Crystal record: Gd2PrRu (Pnma)

The starting structure is that of Pr3Ru (Pnma), with the Pr on one of its sites replaced by Gd.

VASP relaxed the atoms and the lattice in PBE+U, with PBE PAW potentials (Ru_pv, Pr_3, Gd), a 520 eV cutoff, Gaussian smearing of 0.1 eV, U = 6 eV on Gd f and 4×3×4 k-points along the computed cell's own vectors. The spins are collinear and spin–orbit coupling is left out, so no moment has an orbital part. An atom's moment is the part within a sphere round it, so the atoms' moments needn't add up to the cell's. In a test, a search of spin orders like the one below ended with antiparallel spins for three in four known antiferromagnets, and with parallel ones for seven in eight ferromagnets.

Computing times, on virtual CPUs of a shared server
Method | k-points | Work | Runs | Total CPU time
PBE+U (VASP) | 4×3×4 | 1 cell of 16 atoms, relaxed | 5 | 41 h
A total includes any relaxation, mostly from another method's geometry, and further runs for band edges, spin states, other properties or references, whose cells and meshes can differ.

The 4f electrons of Pr are frozen in the core, as in Pr³⁺, so no computed moment includes theirs. By Hund's rules the free ion has 3.2 μB, from spin and orbit together, and a crystal's field can lower that. The PBE+U formation energy is against the pure elements, each relaxed by the same method, and has no fitted corrections. In a test on known compounds, such values lay typically 0.05 eV per atom from measured enthalpies, and over 0.18 in one case of ten. It doesn't show whether the crystal is stable against other compounds.

The crystal is orthorhombic, Pnma (No. 62), with a = 7.390 Å, b = 9.566 Å, c = 6.458 Å. These and the sites are of the conventional cell, and the computed one has 16 atoms.

Element | Site | Position | Spin moment in PBE+U, without the 4f electrons of Pr (μB)
Ru | 4c | 0.3834, 1/4, 0.4424 | −0.21
Pr | 4c | 0.0420, 1/4, 0.6387 | 0.06
Gd | 8d | 0.1750, 0.0671, 0.1668 | 7.00

Net spin moment of the 16-atom cell, without the 4f electrons of Pr: PBE+U gives 59.48 μB
Formation energy: PBE+U gives −0.195 eV/atom
Volume: PBE+U gives 28.54 Å³ per atom

In PBE+U the state given has parallel spins, and no gap or one of under 0.1 eV. Its spins started with sizes of 7 μB on Gd. The crystal was first relaxed from a start with parallel spins, and two other patterns of signs were then tried at that geometry. The first state is the one given. The nearest other had antiparallel spins that don't cancel, with a net moment of 44.71 μB for this cell, and lay 4 meV per atom of Gd above it. So small a difference leaves the true order open. The relaxation kept the symmetry of the atoms and their starting spins. Any distortions of under 0.02 Å were then averaged out.